Relaxed structures from a DFT study of W on Zr's site in ZrO2 (P21/c)

They can include metastable forms and reference structures, such as a clean host or a free molecule. Learned potentials proposed many of the starting structures, and made any amorphous part.

A periodic cell (O96WZr47, charge -1, atomic moments summing to 1 μB), relaxed in r2SCAN:
144
Lattice="-4.2916 10.4506 -5.2504 -4.2916 -10.4506 -5.2504 -6.8758 0 10.5295" pbc="T T T"
W -7.75 0.262 -8.921
O -8.722 -1.346 -7.781
O -6.929 -4.363 -7.052
O -6.988 0.847 -7.117
Zr -10.328 -0.226 -6.775
Zr -8.112 -2.83 -6.354
Zr -8.13 2.393 -6.37
O -6.388 -1.728 -6.064
O -6.373 3.471 -6.081
O -4.538 -3.957 -5.366
O -4.545 1.263 -5.376
O -4.535 6.494 -5.366
O -4.523 -9.201 -5.326
O -9.695 1.271 -5.336
O -9.201 -1.273 -5.125
O -7.348 1.723 -4.455
O -7.355 -3.483 -4.428
O -7.349 6.971 -4.426
Zr -5.627 2.824 -4.153
Zr -5.587 -7.642 -4.133
Zr -10.783 -2.397 -4.137
Zr -5.627 -2.389 -4.146
Zr -5.592 8.095 -4.144
Zr -8.532 -5.008 -3.716
Zr -3.387 -5.003 -3.728
Zr -8.546 0.222 -3.719
Zr -3.386 0.215 -3.726
Zr -3.39 5.442 -3.727
Zr -8.534 5.454 -3.724
O -6.801 -6.096 -3.437
O -11.958 -0.868 -3.432
O -6.808 -0.869 -3.434
O -6.807 4.35 -3.443
O -5.091 -9.114 -2.678
O -10.118 -3.883 -2.724
O -4.963 -3.875 -2.735
O -4.959 1.342 -2.738
O -10.115 1.35 -2.722
O -4.96 6.572 -2.737
O -4.477 -6.552 -2.505
O -9.633 -1.343 -2.498
O -4.478 -1.341 -2.505
O -9.632 3.884 -2.502
O -4.48 3.879 -2.505
O -7.791 -4.351 -1.795
O -2.635 -4.35 -1.804
O -12.932 0.863 -1.801
O -7.785 0.879 -1.802
O -2.631 0.868 -1.801
O -7.79 6.089 -1.797
Zr -6.059 -5.441 -1.519
Zr -11.208 -0.22 -1.502
Zr -6.056 -0.217 -1.515
Zr -6.051 5.005 -1.518
Zr -8.982 -2.831 -1.083
Zr -3.811 -2.828 -1.087
Zr -8.973 2.401 -1.088
Zr -3.808 2.389 -1.09
Zr -8.972 7.617 -1.084
O -7.242 -6.965 -0.806
O -12.378 -1.761 -0.813
O -7.243 -1.739 -0.807
O -2.081 -1.732 -0.809
O -7.236 3.487 -0.806
O -2.073 3.471 -0.815
O -7.247 8.694 -0.798
O -10.551 -3.959 -0.095
O -5.392 -3.953 -0.106
O -10.529 1.269 -0.103
O -5.395 1.27 -0.107
O -10.555 6.495 -0.098
O -5.396 6.49 -0.106
O -10.069 -6.491 0.136
O -4.911 -6.49 0.117
O -10.057 -1.265 0.132
O -4.914 -1.265 0.126
O -10.061 3.963 0.125
O -4.907 3.958 0.125
O -8.225 -8.699 0.84
O -13.385 -3.489 0.845
O -8.221 -3.484 0.833
O -13.361 1.733 0.835
O -8.217 1.744 0.833
O -3.063 1.733 0.826
O -8.226 6.961 0.838
Zr -6.486 -7.614 1.114
Zr -11.675 -2.362 1.125
Zr -6.49 -2.391 1.113
Zr -11.672 2.814 1.115
Zr -6.485 2.834 1.113
Zr -9.414 -5.001 1.546
Zr -9.411 0.225 1.539
Zr -4.246 0.222 1.544
Zr -9.414 5.44 1.546
O -7.671 -6.088 1.821
O -7.678 -0.871 1.822
O -2.532 -0.885 1.829
O -12.873 -0.834 1.795
O -12.818 4.378 1.83
O -7.673 4.354 1.823
O -10.983 -3.872 2.537
O -5.823 -3.879 2.519
O -10.984 1.346 2.54
O -5.836 1.347 2.525
O -10.985 6.575 2.532
O -10.494 -6.572 2.764
O -10.519 -1.333 2.759
O -5.355 -1.349 2.755
O -10.498 3.881 2.769
O -5.343 3.881 2.753
O -10.492 9.108 2.754
O -8.655 -4.351 3.467
O -8.657 0.871 3.463
O -3.525 0.85 3.476
O -8.659 6.089 3.469
Zr -6.915 -5.443 3.74
Zr -12.09 -0.215 3.722
Zr -6.922 -0.218 3.742
Zr -6.923 5.008 3.746
Zr -12.067 -5.454 3.756
Zr -12.071 5.007 3.754
Zr -9.818 -8.079 4.194
Zr -9.846 -2.828 4.17
Zr -9.839 2.395 4.172
Zr -4.682 2.39 4.164
Zr -9.842 7.632 4.177
O -8.097 -6.97 4.443
O -8.11 -1.738 4.449
O -8.101 3.479 4.455
O -6.263 1.267 5.159
O -10.911 -6.494 5.395
O -10.931 -1.267 5.388
O -5.778 -1.267 5.38
O -10.931 3.954 5.395
O -10.885 9.197 5.389
O -9.089 -3.472 6.092
O -9.088 1.742 6.096
Zr -7.352 -2.39 6.372
Zr -7.346 2.83 6.379
Zr -5.11 0.22 6.793
O -8.53 -0.871 7.088
O -8.53 4.35 7.083
O -6.689 1.341 7.798
Zr -7.761 -0.218 9.024

A periodic cell (O96WZr47, charge +1, atomic moments summing to 0.9 μB), relaxed in r2SCAN:
144
Lattice="-4.2916 10.4506 -5.2504 -4.2916 -10.4506 -5.2504 -6.8758 0 10.5295" pbc="T T T"
W -7.673 0.254 -8.954
O -9.18 1.302 -8.037
O -8.726 -1.29 -7.772
O -6.972 0.842 -7.139
O -6.928 -4.351 -7.05
Zr -10.353 -0.226 -6.765
Zr -8.105 -2.822 -6.342
Zr -8.114 2.416 -6.338
O -6.377 -1.727 -6.064
O -6.373 3.466 -6.074
O -4.538 -3.96 -5.361
O -9.684 1.279 -5.379
O -4.552 1.258 -5.372
O -4.532 6.513 -5.362
O -4.496 -9.219 -5.303
O -9.208 -1.269 -5.132
O -7.343 1.72 -4.457
O -7.357 -3.479 -4.427
O -7.341 6.977 -4.415
Zr -5.639 -7.609 -4.148
Zr -10.783 -2.394 -4.132
Zr -5.624 -2.396 -4.135
Zr -5.625 2.832 -4.14
Zr -5.604 8.085 -4.13
Zr -8.547 -5.003 -3.715
Zr -3.394 -5.009 -3.723
Zr -8.54 0.215 -3.721
Zr -3.39 0.215 -3.72
Zr -3.396 5.448 -3.718
Zr -8.538 5.453 -3.711
O -6.81 -6.09 -3.436
O -11.97 -0.87 -3.422
O -6.806 -0.872 -3.432
O -6.808 4.353 -3.436
O -10.121 -3.879 -2.721
O -4.958 -3.884 -2.728
O -10.115 1.342 -2.732
O -4.959 1.347 -2.732
O -4.962 6.599 -2.723
O -4.5 -6.589 -2.499
O -9.637 -1.341 -2.497
O -4.474 -1.347 -2.495
O -9.644 3.884 -2.49
O -4.484 3.887 -2.501
O -2.636 -4.361 -1.802
O -7.793 -4.349 -1.793
O -12.949 0.88 -1.777
O -7.788 0.877 -1.803
O -2.626 0.872 -1.799
O -7.793 6.1 -1.792
Zr -6.064 -5.435 -1.508
Zr -11.213 -0.214 -1.508
Zr -6.057 -0.22 -1.51
Zr -6.061 5.012 -1.508
Zr -8.976 -2.826 -1.082
Zr -3.805 -2.83 -1.081
Zr -8.974 2.395 -1.088
Zr -3.824 2.393 -1.093
Zr -8.981 7.621 -1.084
O -7.244 -6.958 -0.798
O -12.388 -1.747 -0.797
O -7.242 -1.737 -0.798
O -2.039 -1.744 -0.799
O -7.244 3.487 -0.802
O -2.075 3.471 -0.811
O -7.241 8.715 -0.803
O -5.384 -3.952 -0.099
O -10.561 -3.946 -0.087
O -10.566 1.275 -0.091
O -5.395 1.27 -0.101
O -10.554 6.49 -0.094
O -5.394 6.498 -0.101
O -10.075 -6.489 0.136
O -4.909 -6.494 0.127
O -10.076 -1.263 0.138
O -4.907 -1.268 0.131
O -10.084 3.948 0.145
O -4.913 3.956 0.127
O -8.226 -8.712 0.838
O -13.369 -3.499 0.837
O -8.223 -3.486 0.837
O -8.229 1.742 0.835
O -3.06 1.738 0.826
O -8.226 6.97 0.835
O -13.443 1.668 0.886
Zr -6.494 -7.618 1.118
Zr -11.663 -2.398 1.111
Zr -6.49 -2.394 1.121
Zr -11.629 2.834 1.142
Zr -6.491 2.832 1.119
Zr -9.409 -5.004 1.546
Zr -9.409 0.221 1.541
Zr -4.255 0.221 1.542
Zr -9.403 5.448 1.542
O -7.684 -6.107 1.841
O -12.967 -0.879 1.811
O -7.686 -0.875 1.832
O -2.52 -0.875 1.832
O -12.844 4.318 1.844
O -7.674 4.355 1.827
O -10.985 -3.877 2.533
O -5.833 -3.884 2.532
O -11.011 1.339 2.531
O -5.829 1.343 2.533
O -10.985 6.562 2.536
O -10.501 -6.574 2.766
O -10.574 -1.334 2.751
O -5.352 -1.338 2.76
O -10.503 3.873 2.757
O -5.347 3.883 2.757
O -10.506 9.105 2.783
O -8.666 -4.363 3.474
O -8.674 0.862 3.466
O -3.482 0.891 3.45
O -8.655 6.099 3.462
Zr -6.921 5.008 3.747
Zr -6.933 -5.451 3.753
Zr -12.074 -5.441 3.754
Zr -12.076 -0.217 3.763
Zr -6.929 -0.218 3.753
Zr -12.071 5.01 3.758
Zr -9.853 -8.057 4.16
Zr -9.847 -2.833 4.175
Zr -9.842 2.391 4.176
Zr -4.686 2.398 4.169
Zr -9.828 7.617 4.176
O -8.125 -6.992 4.491
O -8.118 -1.743 4.457
O -8.111 3.482 4.456
O -6.264 1.27 5.164
O -10.928 -6.504 5.398
O -10.931 -1.266 5.393
O -5.787 -1.269 5.394
O -10.936 3.964 5.395
O -10.836 9.241 5.461
O -9.09 -3.493 6.095
O -9.096 1.744 6.095
Zr -7.359 -2.398 6.38
Zr -7.36 2.835 6.375
Zr -5.118 0.219 6.801
O -8.534 -0.873 7.098
O -8.54 4.357 7.088
O -6.702 1.35 7.805
Zr -7.775 -0.214 9.014

A periodic cell (O48WZr23, charge -2), relaxed in r2SCAN:
72
Lattice="6.0144 -5.2253 -5.2696 6.0144 5.2253 -5.2696 3.4302 0 10.5104" pbc="T T T"
O 8.431 0.807 -7.023
Zr 10.272 -0.198 -6.789
Zr 7.369 -2.855 -6.326
Zr 7.325 2.415 -6.35
O 9.097 -1.781 -6.079
O 10.886 1.278 -5.351
O 6.293 -1.266 -5.165
O 11.433 -1.255 -5.16
O 6.208 3.935 -5.192
O 8.118 -3.46 -4.409
O 8.067 1.788 -4.432
Zr 9.814 -2.406 -4.167
Zr 9.793 2.894 -4.171
Zr 12.061 0.237 -3.751
Zr 6.913 0.234 -3.746
O 8.666 -0.819 -3.479
W 6.822 -4.757 -3.402
O 4.905 -3.833 -2.721
O 5.344 1.407 -2.749
O 10.501 1.371 -2.748
O 5.837 -1.283 -2.546
O 10.963 -1.34 -2.519
O 5.899 3.962 -2.549
O 7.941 -4.197 -1.866
O 2.536 0.876 -1.826
O 7.67 0.903 -1.83
O 12.858 0.898 -1.847
Zr 4.263 -0.226 -1.533
Zr 9.379 -0.228 -1.535
Zr 14.598 -0.218 -1.523
Zr 6.45 -2.941 -1.262
Zr 6.492 2.431 -1.127
O 3.056 -1.743 -0.839
O 8.197 -1.713 -0.833
O 8.22 3.54 -0.822
O 4.939 1.288 -0.143
O 10.043 1.266 -0.135
O 10.538 -1.273 0.11
O 5.369 -1.25 0.089
O 7.267 -3.566 0.733
O 7.266 1.738 0.773
O 12.36 1.725 0.775
Zr 8.948 -2.414 1.052
Zr 8.979 2.855 1.083
Zr 6.078 0.221 1.476
Zr 11.204 0.216 1.535
O 7.785 -0.897 1.791
O 12.91 -0.907 1.824
O 2.618 -0.8 1.806
O 7.777 4.321 1.836
O 9.631 -3.895 2.515
O 4.555 1.345 2.486
O 9.608 1.357 2.491
O 10.101 -1.374 2.728
O 5.008 -1.341 2.72
O 10.132 3.887 2.713
O 6.842 0.883 3.415
Zr 3.471 -0.236 3.691
Zr 8.559 -0.238 3.716
Zr 5.644 2.394 4.143
Zr 5.633 -2.855 4.154
O 7.368 -1.744 4.422
O 7.312 3.536 4.44
O 9.182 1.248 5.133
O 4.085 1.264 5.138
O 9.243 -3.975 5.213
O 4.562 -1.273 5.366
O 6.41 1.734 6.044
Zr 8.152 -2.408 6.344
Zr 8.143 2.893 6.334
Zr 5.227 0.234 6.779
O 6.935 -0.867 7.057

A periodic cell (O48WZr23, charge +2), relaxed in HSE06:
72
Lattice="6.0144 -5.2253 -5.2696 6.0144 5.2253 -5.2696 3.4302 0 10.5104" pbc="T T T"
O 8.575 0.906 -7.115
Zr 10.242 -0.26 -6.787
Zr 7.325 -2.812 -6.406
Zr 7.387 2.372 -6.384
O 9.049 -1.76 -6.02
O 10.924 1.291 -5.438
O 6.24 -1.267 -5.154
O 11.386 -1.272 -5.152
O 6.319 4.105 -4.997
O 8.123 1.723 -4.471
O 8.033 -3.638 -4.387
Zr 9.828 2.809 -4.206
Zr 9.881 -2.383 -4.143
Zr 12.091 0.226 -3.763
Zr 6.927 0.217 -3.737
O 8.625 -0.934 -3.439
O 5.457 -3.961 -2.871
O 10.517 1.334 -2.795
O 5.363 1.362 -2.746
O 5.784 -1.366 -2.52
O 10.986 -1.351 -2.533
O 5.872 3.952 -2.523
O 7.605 -4.402 -1.936
O 12.845 0.908 -1.871
O 2.519 0.906 -1.814
O 7.686 0.874 -1.848
Zr 9.407 -0.222 -1.553
Zr 14.537 -0.202 -1.567
Zr 4.237 -0.204 -1.529
Zr 6.492 -2.801 -1.109
Zr 6.517 2.391 -1.11
O 3.059 -1.718 -0.792
O 8.215 -1.748 -0.83
O 8.219 3.506 -0.824
O 10.082 1.271 -0.153
O 4.912 1.275 -0.114
O 5.391 -1.275 0.112
O 10.537 -1.27 0.098
O 7.267 -3.525 0.738
O 7.25 1.728 0.78
O 12.417 1.71 0.757
Zr 8.962 -2.385 1.079
Zr 8.972 2.829 1.093
Zr 6.057 0.226 1.514
Zr 11.218 0.217 1.495
W 0.914 0.253 1.522
O 7.76 -0.897 1.82
O 2.439 -0.823 1.774
O 7.783 4.338 1.822
O 12.922 -0.92 1.856
O 9.632 -3.868 2.502
O 4.463 1.339 2.509
O 9.663 1.333 2.48
O 4.837 -1.336 2.721
O 10.106 -1.341 2.733
O 10.096 3.883 2.782
O 6.811 0.892 3.413
Zr 8.534 -0.201 3.709
Zr 3.384 -0.205 3.755
Zr 5.613 -2.831 4.142
Zr 5.648 2.396 4.164
O 7.341 -1.72 4.444
O 7.412 3.498 4.476
O 4.062 1.265 5.129
O 9.233 1.307 5.121
O 9.273 -3.984 5.174
O 4.522 -1.266 5.385
O 6.391 1.738 6.061
Zr 8.079 -2.363 6.321
Zr 8.106 2.833 6.374
Zr 5.196 0.225 6.794
O 6.904 -0.878 7.084

A periodic cell (O48WZr23, charge +1, net moment 1 μB), relaxed in HSE06:
72
Lattice="6.0144 -5.2253 -5.2696 6.0144 5.2253 -5.2696 3.4302 0 10.5104" pbc="T T T"
O 8.566 0.902 -7.113
Zr 10.253 -0.237 -6.796
Zr 7.34 -2.829 -6.386
Zr 7.368 2.389 -6.372
O 9.059 -1.75 -6.039
O 10.936 1.276 -5.42
O 11.389 -1.276 -5.152
O 6.242 -1.272 -5.146
O 6.335 4.014 -5.068
O 8.131 1.695 -4.482
O 8.045 -3.578 -4.431
Zr 9.851 -2.392 -4.152
Zr 9.812 2.826 -4.187
Zr 12.086 0.22 -3.753
Zr 6.924 0.217 -3.738
O 8.626 -0.927 -3.433
O 5.423 -3.93 -2.81
O 10.516 1.337 -2.781
O 5.367 1.363 -2.75
O 5.796 -1.358 -2.514
O 10.977 -1.352 -2.527
O 5.856 3.934 -2.525
O 7.633 -4.374 -1.926
O 12.85 0.898 -1.86
O 2.53 0.897 -1.825
O 7.689 0.881 -1.844
Zr 14.561 -0.214 -1.552
Zr 4.243 -0.211 -1.53
Zr 9.406 -0.224 -1.546
Zr 6.485 -2.812 -1.104
Zr 6.508 2.395 -1.11
O 3.068 -1.728 -0.798
O 8.215 -1.743 -0.82
O 8.214 3.51 -0.815
O 4.917 1.271 -0.122
O 10.081 1.268 -0.145
O 5.389 -1.273 0.12
O 10.539 -1.272 0.104
O 7.271 -3.527 0.75
O 7.252 1.726 0.782
O 12.412 1.717 0.768
Zr 8.968 -2.389 1.086
Zr 8.974 2.835 1.091
Zr 6.063 0.225 1.515
Zr 11.216 0.219 1.509
W 0.919 0.258 1.546
O 2.489 -0.892 1.797
O 7.765 -0.899 1.821
O 12.925 -0.908 1.838
O 7.781 4.332 1.827
O 9.642 -3.874 2.505
O 4.475 1.336 2.504
O 9.653 1.338 2.488
O 4.878 -1.338 2.731
O 10.105 -1.341 2.739
O 10.104 3.883 2.756
O 6.816 0.887 3.416
Zr 3.387 -0.217 3.734
Zr 8.538 -0.211 3.716
Zr 5.623 -2.837 4.146
Zr 5.647 2.392 4.163
O 7.351 -1.733 4.446
O 7.396 3.501 4.467
O 4.062 1.265 5.126
O 9.226 1.288 5.122
O 9.255 -3.991 5.181
O 4.527 -1.267 5.378
O 6.398 1.737 6.054
Zr 8.094 -2.384 6.336
Zr 8.131 2.855 6.362
Zr 5.208 0.227 6.782
O 6.914 -0.883 7.079

A periodic cell (O48WZr23, net moment 2 μB), relaxed in HSE06:
72
Lattice="6.0144 -5.2253 -5.2696 6.0144 5.2253 -5.2696 3.4302 0 10.5104" pbc="T T T"
O 8.537 0.881 -7.091
Zr 10.262 -0.213 -6.803
Zr 7.351 2.401 -6.37
Zr 7.358 -2.853 -6.347
O 9.068 -1.743 -6.071
O 10.93 1.277 -5.396
O 11.392 -1.267 -5.164
O 6.241 -1.272 -5.14
O 6.28 3.967 -5.144
O 8.099 -3.511 -4.456
O 8.107 1.728 -4.469
Zr 9.803 -2.408 -4.173
Zr 9.807 2.847 -4.178
Zr 6.921 0.226 -3.741
Zr 12.07 0.217 -3.75
O 8.641 -0.875 -3.446
O 5.337 -3.893 -2.754
O 10.511 1.349 -2.77
O 5.357 1.365 -2.757
O 5.81 -1.343 -2.513
O 10.967 -1.345 -2.521
O 5.846 3.911 -2.535
O 7.657 -4.335 -1.918
O 12.844 0.895 -1.854
O 2.534 0.884 -1.839
O 7.679 0.886 -1.838
Zr 4.244 -0.216 -1.533
Zr 9.399 -0.219 -1.545
Zr 14.564 -0.218 -1.549
Zr 6.483 -2.828 -1.113
Zr 6.494 2.402 -1.113
O 3.074 -1.742 -0.817
O 8.211 -1.734 -0.818
O 8.21 3.515 -0.818
O 4.929 1.27 -0.132
O 10.075 1.27 -0.142
O 5.389 -1.268 0.117
O 10.534 -1.27 0.111
O 7.264 -3.525 0.759
O 7.255 1.729 0.782
O 12.395 1.727 0.783
Zr 8.968 -2.394 1.088
Zr 8.973 2.841 1.084
Zr 6.063 0.228 1.511
Zr 11.212 0.217 1.519
W 0.875 0.218 1.567
O 2.567 -0.868 1.792
O 7.768 -0.898 1.817
O 12.925 -0.896 1.824
O 7.774 4.332 1.824
O 9.643 -3.883 2.506
O 4.492 1.343 2.499
O 9.643 1.344 2.488
O 4.912 -1.335 2.739
O 10.101 -1.348 2.743
O 10.107 3.882 2.73
O 6.819 0.886 3.415
Zr 3.38 -0.208 3.708
Zr 8.541 -0.225 3.718
Zr 5.627 -2.836 4.152
Zr 5.637 2.393 4.154
O 7.354 -1.738 4.444
O 7.363 3.505 4.451
O 4.057 1.268 5.124
O 9.215 1.272 5.118
O 9.229 -3.991 5.185
O 4.525 -1.264 5.368
O 6.392 1.735 6.046
Zr 8.127 2.86 6.344
Zr 8.112 -2.4 6.352
Zr 5.21 0.226 6.775
O 6.923 -0.882 7.07

A periodic cell (O48WZr23, charge -1, net moment 1 μB), relaxed in HSE06:
72
Lattice="6.0144 -5.2253 -5.2696 6.0144 5.2253 -5.2696 3.4302 0 10.5104" pbc="T T T"
O 8.506 0.853 -7.068
Zr 10.284 -0.214 -6.805
Zr 7.35 2.401 -6.363
Zr 7.38 -2.861 -6.35
O 9.078 -1.749 -6.082
O 10.933 1.27 -5.363
O 11.411 -1.266 -5.162
O 6.27 3.957 -5.163
O 6.265 -1.276 -5.139
O 8.135 -3.493 -4.48
O 8.094 1.746 -4.453
Zr 9.797 -2.41 -4.19
Zr 9.802 2.865 -4.164
W 6.851 -4.957 -3.67
Zr 6.928 0.224 -3.742
Zr 12.065 0.221 -3.742
O 8.658 -0.858 -3.449
O 5.362 1.355 -2.764
O 10.513 1.358 -2.751
O 5.195 -3.878 -2.668
O 5.83 -1.33 -2.513
O 10.973 -1.338 -2.509
O 5.847 3.876 -2.529
O 7.624 -4.361 -1.879
O 12.853 0.898 -1.854
O 2.544 0.87 -1.847
O 7.684 0.884 -1.833
Zr 4.253 -0.228 -1.54
Zr 9.402 -0.221 -1.54
Zr 14.574 -0.222 -1.547
Zr 6.469 -2.838 -1.119
Zr 6.491 2.398 -1.118
O 3.079 -1.748 -0.818
O 8.217 -1.742 -0.825
O 8.213 3.509 -0.817
O 4.944 1.263 -0.14
O 10.08 1.267 -0.135
O 5.393 -1.266 0.117
O 10.534 -1.274 0.118
O 7.266 -3.525 0.768
O 7.261 1.724 0.786
O 12.407 1.712 0.786
Zr 8.968 -2.403 1.086
Zr 8.973 2.842 1.083
Zr 6.067 0.227 1.513
Zr 11.217 0.218 1.533
O 7.773 -0.901 1.815
O 12.923 -0.9 1.824
O 2.606 -0.844 1.792
O 7.777 4.328 1.824
O 9.659 -3.895 2.49
O 4.5 1.345 2.5
O 9.637 1.346 2.489
O 10.096 -1.355 2.744
O 4.94 -1.334 2.747
O 10.116 3.878 2.724
O 6.827 0.889 3.415
Zr 3.376 -0.216 3.69
Zr 8.544 -0.235 3.723
Zr 5.641 -2.838 4.164
Zr 5.641 2.394 4.153
O 7.361 -1.734 4.451
O 7.351 3.517 4.455
O 9.216 -3.977 5.147
O 4.064 1.265 5.116
O 9.214 1.263 5.118
O 4.529 -1.27 5.368
O 6.399 1.73 6.042
Zr 8.141 2.875 6.345
Zr 8.162 -2.432 6.361
Zr 5.231 0.215 6.768
O 6.941 -0.897 7.066

A periodic cell (O48WZr23, charge -2), relaxed in HSE06:
72
Lattice="6.0144 -5.2253 -5.2696 6.0144 5.2253 -5.2696 3.4302 0 10.5104" pbc="T T T"
O 8.507 0.838 -7.058
Zr 10.297 -0.214 -6.814
Zr 7.349 2.406 -6.387
Zr 7.39 -2.877 -6.344
O 9.074 -1.74 -6.064
O 10.944 1.274 -5.35
O 6.388 3.922 -5.255
O 11.413 -1.265 -5.153
O 6.27 -1.264 -5.145
O 8.105 -3.479 -4.478
O 8.102 1.746 -4.459
Zr 4.754 -2.452 -4.159
Zr 9.771 -2.41 -4.19
Zr 9.791 2.882 -4.172
Zr 4.794 2.975 -4.185
W 6.744 -4.987 -3.699
Zr 6.923 0.235 -3.749
Zr 12.062 0.227 -3.743
O 8.66 -0.849 -3.442
O 5.378 1.354 -2.762
O 10.512 1.371 -2.753
O 5.148 -3.86 -2.642
O 5.857 -1.33 -2.514
O 10.979 -1.323 -2.5
O 5.877 3.849 -2.512
O 7.599 -4.34 -1.892
O 2.564 0.872 -1.861
O 12.858 0.923 -1.871
O 7.695 0.896 -1.835
Zr 4.269 -0.227 -1.561
Zr 14.597 -0.205 -1.565
Zr 9.404 -0.21 -1.54
Zr 6.474 -2.837 -1.112
Zr 6.486 2.395 -1.114
O 3.107 -1.76 -0.839
O 8.218 -1.724 -0.816
O 8.21 3.523 -0.815
O 4.936 1.267 -0.138
O 10.078 1.284 -0.145
O 5.397 -1.252 0.118
O 10.533 -1.258 0.122
O 7.28 -3.524 0.766
O 7.269 1.722 0.784
O 12.404 1.713 0.776
Zr 8.976 -2.393 1.087
Zr 8.987 2.858 1.069
Zr 6.067 0.24 1.517
Zr 11.231 0.219 1.548
O 7.764 -0.902 1.819
O 2.568 -0.847 1.788
O 7.775 4.33 1.823
O 12.878 -0.917 1.872
O 9.683 -3.897 2.465
O 4.499 1.356 2.494
O 9.635 1.354 2.482
O 10.08 -1.359 2.747
O 4.921 -1.318 2.733
O 10.131 3.884 2.677
O 6.836 0.915 3.407
Zr 3.342 -0.192 3.665
Zr 8.551 -0.229 3.73
Zr 5.641 -2.822 4.159
Zr 5.659 2.409 4.165
O 7.343 -1.703 4.45
O 7.359 3.573 4.463
O 9.156 -3.915 5.082
O 4.069 1.286 5.1
O 9.221 1.266 5.113
O 4.532 -1.249 5.346
O 6.419 1.763 6.032
Zr 5.267 0.237 6.738
O 6.962 -0.886 7.053

A periodic cell (O48WZr23, charge +2), relaxed in DD-RSH-CAM:
72
Lattice="6.0144 -5.2253 -5.2696 6.0144 5.2253 -5.2696 3.4302 0 10.5104" pbc="T T T"
O 8.596 0.925 -7.147
Zr 10.24 -0.271 -6.779
Zr 7.329 -2.812 -6.418
Zr 7.401 2.36 -6.398
O 9.035 -1.744 -5.991
O 10.94 1.295 -5.453
O 6.221 -1.262 -5.145
O 11.369 -1.271 -5.132
O 6.294 4.12 -4.966
O 8.146 1.691 -4.504
O 8.048 -3.662 -4.413
Zr 9.826 2.81 -4.203
Zr 9.883 -2.377 -4.135
Zr 12.097 0.231 -3.764
Zr 6.933 0.22 -3.743
O 8.61 -0.957 -3.411
O 5.476 -3.97 -2.898
O 10.535 1.332 -2.808
O 5.38 1.353 -2.761
O 5.766 -1.371 -2.51
O 10.968 -1.349 -2.517
O 5.842 3.939 -2.493
O 7.618 -4.378 -1.949
O 7.707 0.903 -1.88
O 12.864 0.94 -1.901
O 2.536 0.929 -1.84
Zr 14.531 -0.199 -1.564
Zr 4.233 -0.209 -1.529
Zr 9.401 -0.224 -1.549
Zr 6.496 -2.802 -1.11
Zr 6.521 2.386 -1.113
O 3.045 -1.697 -0.766
O 8.194 -1.716 -0.798
O 8.2 3.529 -0.793
O 10.1 1.273 -0.168
O 4.929 1.275 -0.126
O 5.377 -1.278 0.125
O 10.522 -1.273 0.11
O 7.285 -3.548 0.713
O 12.436 1.682 0.725
O 7.268 1.7 0.752
Zr 8.956 -2.382 1.082
Zr 8.965 2.832 1.097
Zr 6.063 0.23 1.51
Zr 11.226 0.217 1.488
W 0.923 0.262 1.515
O 2.424 -0.844 1.805
O 12.898 -0.954 1.887
O 7.743 -0.922 1.85
O 7.765 4.312 1.852
O 9.651 -3.871 2.485
O 4.482 1.338 2.495
O 9.684 1.327 2.463
O 4.813 -1.337 2.731
O 10.087 -1.34 2.743
O 10.078 3.882 2.803
O 6.832 0.924 3.382
Zr 8.529 -0.199 3.71
Zr 3.374 -0.205 3.758
Zr 5.616 -2.832 4.138
Zr 5.656 2.394 4.164
O 7.317 -1.685 4.474
O 7.396 3.529 4.508
O 9.288 -3.969 5.147
O 4.08 1.268 5.113
O 9.252 1.319 5.105
O 4.502 -1.268 5.402
O 6.409 1.71 6.034
Zr 8.074 -2.359 6.318
Zr 8.102 2.835 6.382
Zr 5.202 0.226 6.789
O 6.883 -0.908 7.112

A periodic cell (O48WZr23, charge +1, net moment 1 μB), relaxed in DD-RSH-CAM:
72
Lattice="6.0144 -5.2253 -5.2696 6.0144 5.2253 -5.2696 3.4302 0 10.5104" pbc="T T T"
O 8.586 0.928 -7.143
Zr 10.245 -0.241 -6.792
Zr 7.346 -2.833 -6.387
Zr 7.378 2.385 -6.375
O 9.042 -1.728 -6.012
O 10.954 1.279 -5.436
O 6.223 -1.274 -5.133
O 11.371 -1.278 -5.137
O 6.315 4.011 -5.051
O 8.06 -3.605 -4.458
O 8.15 1.668 -4.513
Zr 9.803 2.83 -4.185
Zr 9.845 -2.39 -4.15
Zr 12.094 0.223 -3.754
Zr 6.935 0.22 -3.742
O 8.61 -0.954 -3.404
O 5.445 -3.932 -2.827
O 10.535 1.336 -2.796
O 5.387 1.358 -2.765
O 5.779 -1.356 -2.5
O 10.959 -1.349 -2.512
O 5.835 3.937 -2.511
O 7.648 -4.346 -1.955
O 2.547 0.924 -1.853
O 7.709 0.91 -1.875
O 12.869 0.927 -1.889
Zr 14.554 -0.216 -1.551
Zr 4.236 -0.215 -1.528
Zr 9.399 -0.226 -1.544
Zr 6.491 -2.812 -1.103
Zr 6.516 2.392 -1.113
O 3.051 -1.702 -0.77
O 8.196 -1.713 -0.788
O 8.194 3.539 -0.785
O 10.101 1.27 -0.159
O 4.936 1.274 -0.137
O 5.37 -1.276 0.135
O 10.52 -1.275 0.12
O 7.289 -3.555 0.721
O 12.431 1.688 0.738
O 7.271 1.698 0.752
Zr 8.96 -2.387 1.088
Zr 8.966 2.838 1.092
Zr 6.069 0.228 1.513
Zr 11.225 0.22 1.507
W 0.928 0.261 1.54
O 2.47 -0.913 1.823
O 7.746 -0.927 1.85
O 12.908 -0.937 1.868
O 7.763 4.304 1.857
O 9.661 -3.877 2.491
O 4.493 1.333 2.489
O 9.672 1.335 2.473
O 4.857 -1.337 2.746
O 10.087 -1.339 2.755
O 10.086 3.884 2.771
O 6.835 0.916 3.386
Zr 3.377 -0.219 3.735
Zr 8.53 -0.213 3.717
Zr 5.631 -2.84 4.145
Zr 5.654 2.39 4.162
O 7.33 -1.701 4.475
O 7.378 3.53 4.498
O 4.079 1.267 5.11
O 9.245 1.291 5.107
O 9.271 -3.988 5.166
O 4.507 -1.269 5.392
O 6.416 1.71 6.026
Zr 8.086 -2.379 6.336
Zr 8.125 2.854 6.365
Zr 5.215 0.229 6.78
O 6.895 -0.911 7.109
